Relaxed structures: ZrCuAl

One point defect at a time was put into ZrCuAl: Cu-on-Al antisite; Zr vacancy. The perfect cell has 27 atoms. Its lattice was held, and the atoms relaxed.

ZrCuAl (P31m), relaxed in r2SCAN:
{"group": "P31m", "cell": {"a": 6.574, "c": 3.967}, "sites": [["Al", "3c", 0, 0.2461, 0.4999], ["Cu", "1a", 0, 0, 0.9999], ["Cu", "2b", "1/3", "2/3", 0.5], ["Zr", "3c", 0, 0.5837, 0.0001]]}

ZrCuAl (started in P31m), relaxed in PBEsol:
{"group": "P-62m", "cell": {"a": 6.544, "c": 3.931}, "sites": [["Al", "3g", 0, 0.2473, 0.5], ["Cu", "1a", 0, 0, 0], ["Cu", "2d", "1/3", "2/3", 0.5], ["Zr", "3f", 0, 0.5845, 0]]}

ZrCuAl (P31m), relaxed in r2SCAN+rVV10:
{"group": "P31m", "cell": {"a": 6.557, "c": 3.958}, "sites": [["Al", "3c", 0, 0.2461, 0.4999], ["Cu", "1a", 0, 0, 0.9999], ["Cu", "2b", "1/3", "2/3", 0.5], ["Zr", "3c", 0, 0.5836, 0.0001]]}

A neutral Cu-on-Al antisite in ZrCuAl (P31m), 27-atom cell, relaxed in r2SCAN:
27
Lattice="3.2869 -5.693 3.9671 3.2869 5.693 3.9671 -6.5737 0 3.9671" pbc="T T T"
Al 0.807 -1.41 1.973
Al -1.617 0 1.987
Al 0.807 1.41 1.973
Cu 0.017 0 3.94
Zr 2.775 0 3.911
Zr 1.903 -3.317 3.971
Zr -1.378 -2.361 3.973
Cu -6.567 0 3.973
Zr -3.78 0 4.023
Zr -1.378 2.361 3.973
Zr 1.903 3.317 3.971
Cu -3.288 -1.922 5.948
Cu 3.274 -1.883 5.943
Al 0.76 -1.375 5.943
Cu -1.583 0 5.946
Al 0.76 1.375 5.943
Cu -3.288 1.922 5.948
Cu 3.274 1.883 5.943
Cu 0.002 -3.793 5.961
Cu 0.002 3.793 5.961
Zr -1.372 -2.337 7.923
Zr 2.725 0 7.936
Zr -1.372 2.337 7.923
Cu 0.012 0 7.957
Al 0.821 -1.393 9.936
Al -1.616 0 9.923
Al 0.821 1.393 9.936

A neutral Cu-on-Al antisite in ZrCuAl (P31m), 27-atom cell, relaxed in PBEsol:
27
Lattice="3.2718 -5.6669 3.9306 3.2718 5.6669 3.9306 -6.5435 0 3.9306" pbc="T T T"
Al 0.808 -1.411 1.954
Al -1.618 0 1.967
Al 0.808 1.411 1.954
Zr 1.894 -3.302 3.934
Zr -1.373 -2.35 3.936
Cu -6.536 0 3.936
Cu 0.015 0 3.904
Zr 2.767 0 3.872
Zr -1.373 2.35 3.936
Zr 1.894 3.302 3.934
Zr -3.759 0 3.988
Cu 0.002 -3.775 5.905
Cu -3.268 -1.911 5.894
Cu 3.257 -1.874 5.888
Al 0.759 -1.376 5.888
Cu -1.587 0 5.891
Al 0.759 1.376 5.888
Cu -3.268 1.911 5.894
Cu 3.257 1.874 5.888
Cu 0.002 3.775 5.905
Zr -1.366 -2.326 7.851
Cu 0.009 0 7.883
Zr 2.711 0 7.863
Zr -1.366 2.326 7.851
Al 0.822 -1.393 9.845
Al -1.617 0 9.833
Al 0.822 1.393 9.845

A neutral Cu-on-Al antisite in ZrCuAl (P31m), 27-atom cell, relaxed in r2SCAN+rVV10:
27
Lattice="3.2785 -5.6785 3.9576 3.2785 5.6785 3.9576 -6.5569 0 3.9576" pbc="T T T"
Al 0.806 -1.407 1.967
Al -1.613 0 1.982
Al 0.806 1.407 1.967
Cu 0.017 0 3.93
Zr 2.769 0 3.902
Zr 1.898 -3.308 3.961
Zr -1.375 -2.355 3.964
Cu -6.55 0 3.963
Zr -3.769 0 4.012
Zr -1.375 2.355 3.964
Zr 1.898 3.308 3.961
Cu 0.003 -3.784 5.946
Cu -3.279 -1.916 5.934
Cu 3.265 -1.878 5.928
Al 0.758 -1.372 5.929
Cu -1.579 0 5.931
Al 0.758 1.372 5.929
Cu -3.279 1.916 5.934
Cu 3.265 1.878 5.928
Cu 0.003 3.784 5.946
Zr -1.369 -2.331 7.903
Cu 0.011 0 7.937
Zr 2.718 0 7.917
Zr -1.369 2.331 7.903
Al 0.819 -1.39 9.912
Al -1.612 0 9.9
Al 0.819 1.39 9.912

A neutral Zr vacancy in ZrCuAl (P31m), 27-atom cell, relaxed in r2SCAN:
26
Lattice="3.2869 -5.693 3.9671 3.2869 5.693 3.9671 -6.5737 0 3.9671" pbc="T T T"
Al 0.792 -1.41 1.979
Al -1.611 0 2.014
Al 0.792 1.41 1.979
Zr 1.939 -3.332 3.968
Zr -1.361 -2.383 3.992
Cu -6.465 0 3.96
Cu 0.014 0 3.973
Zr 2.744 0 3.953
Zr -1.361 2.383 3.992
Zr 1.939 3.332 3.968
Cu 0.006 -3.809 5.942
Cu -3.313 -1.882 5.944
Al -1.638 0 5.901
Cu -3.313 1.882 5.944
Cu 0.006 3.809 5.942
Cu 3.28 -1.877 5.976
Al 0.805 -1.396 5.969
Al 0.805 1.396 5.969
Cu 3.28 1.877 5.976
Zr -1.39 -2.379 7.903
Cu -0.021 0 7.93
Zr -1.39 2.379 7.903
Zr 2.74 0 7.958
Al 0.793 -1.406 9.899
Al -1.598 0 9.935
Al 0.793 1.406 9.899

A neutral Zr vacancy in ZrCuAl (P31m), 27-atom cell, relaxed in PBEsol:
26
Lattice="3.2718 -5.6669 3.9306 3.2718 5.6669 3.9306 -6.5435 0 3.9306" pbc="T T T"
Al 0.795 -1.411 1.954
Al -1.621 0 2.01
Al 0.795 1.411 1.954
Zr 1.93 -3.315 3.931
Cu -6.457 0 3.928
Cu 0.023 0 3.932
Zr 2.736 0 3.912
Zr 1.93 3.315 3.931
Zr -1.348 -2.375 3.955
Zr -1.348 2.375 3.955
Al -1.645 0 5.827
Cu 0.005 -3.791 5.896
Cu -3.298 -1.874 5.881
Cu 3.265 -1.867 5.92
Al 0.807 -1.395 5.912
Al 0.807 1.395 5.912
Cu -3.298 1.874 5.881
Cu 3.265 1.867 5.92
Cu 0.005 3.791 5.896
Zr -1.382 -2.358 7.831
Zr -1.382 2.358 7.831
Cu -0.021 0 7.858
Zr 2.724 0 7.89
Al 0.798 -1.405 9.817
Al -1.6 0 9.848
Al 0.798 1.405 9.817

A neutral Zr vacancy in ZrCuAl (P31m), 27-atom cell, relaxed in r2SCAN+rVV10:
26
Lattice="3.2785 -5.6785 3.9576 3.2785 5.6785 3.9576 -6.5569 0 3.9576" pbc="T T T"
Al 0.792 -1.406 1.972
Al -1.61 0 2.012
Al 0.792 1.406 1.972
Zr 2.738 0 3.944
Zr 1.933 -3.322 3.958
Zr -1.358 -2.376 3.982
Cu -6.448 0 3.951
Cu 0.017 0 3.963
Zr -1.358 2.376 3.982
Zr 1.933 3.322 3.958
Cu 0.006 -3.8 5.931
Cu -3.305 -1.877 5.927
Al -1.636 0 5.883
Cu -3.305 1.877 5.927
Cu 0.006 3.8 5.931
Cu 3.271 -1.873 5.961
Al 0.803 -1.393 5.955
Al 0.803 1.393 5.955
Cu 3.271 1.873 5.961
Zr -1.386 -2.375 7.884
Cu -0.022 0 7.911
Zr 2.733 0 7.94
Zr -1.386 2.375 7.884
Al 0.793 -1.402 9.876
Al -1.594 0 9.912
Al 0.793 1.402 9.876
